Relaxed structures: Zr2PdSi2

In Zr2PdSi2, every Pd atom was replaced by Co, Ni, Ru or Ir. Each began in the structure of Zr2PdSi2, and the atoms and the lattice relaxed within its symmetry.

Zr2PdSi2 (Immm), relaxed in PBEsol (Quantum ESPRESSO):
{"group": "Immm", "cell": {"a": 3.79, "b": 5.367, "c": 8.178}, "sites": [["Pd", "2b", 0, 0.5, 0.5], ["Si", "4g", 0, 0.2802, 0], ["Zr", "4i", 0, 0, 0.2961]]}

Zr2CoSi2 (Immm), relaxed in PBEsol (Quantum ESPRESSO):
{"group": "Immm", "cell": {"a": 3.648, "b": 5.165, "c": 8.228}, "sites": [["Co", "2b", 0, 0.5, 0.5], ["Si", "4g", 0, 0.2607, 0], ["Zr", "4i", 0, 0, 0.2935]]}

Zr2NiSi2 (Immm), relaxed in PBEsol (Quantum ESPRESSO):
{"group": "Immm", "cell": {"a": 3.661, "b": 5.197, "c": 8.222}, "sites": [["Ni", "2b", 0, 0.5, 0.5], ["Si", "4g", 0, 0.266, 0], ["Zr", "4i", 0, 0, 0.2947]]}

Zr2RuSi2 (Immm), relaxed in PBEsol (Quantum ESPRESSO):
{"group": "Immm", "cell": {"a": 3.809, "b": 5.264, "c": 8.176}, "sites": [["Ru", "2b", 0, 0.5, 0.5], ["Si", "4g", 0, 0.2721, 0], ["Zr", "4i", 0, 0, 0.2928]]}

Zr2IrSi2 (Immm), relaxed in PBEsol (Quantum ESPRESSO):
{"group": "Immm", "cell": {"a": 3.776, "b": 5.29, "c": 8.221}, "sites": [["Ir", "2b", 0, 0.5, 0.5], ["Si", "4g", 0, 0.2747, 0], ["Zr", "4i", 0, 0, 0.2931]]}

Zr2NiSi2 (Immm), held on the lattice of Zr2PdSi2, relaxed in r2SCAN (VASP):
{"group": "Immm", "cell": {"a": 3.81, "b": 5.407, "c": 8.248}, "sites": [["Ni", "2b", 0, 0.5, 0.5], ["Si", "4g", 0, 0.2648, 0], ["Zr", "4i", 0, 0, 0.2964]]}

Zr2NiSi2 (Immm), held on the lattice of Zr2PdSi2, relaxed in PBEsol (Quantum ESPRESSO):
{"group": "Immm", "cell": {"a": 3.79, "b": 5.367, "c": 8.178}, "sites": [["Ni", "2b", 0, 0.5, 0.5], ["Si", "4g", 0, 0.2654, 0], ["Zr", "4i", 0, 0, 0.2962]]}
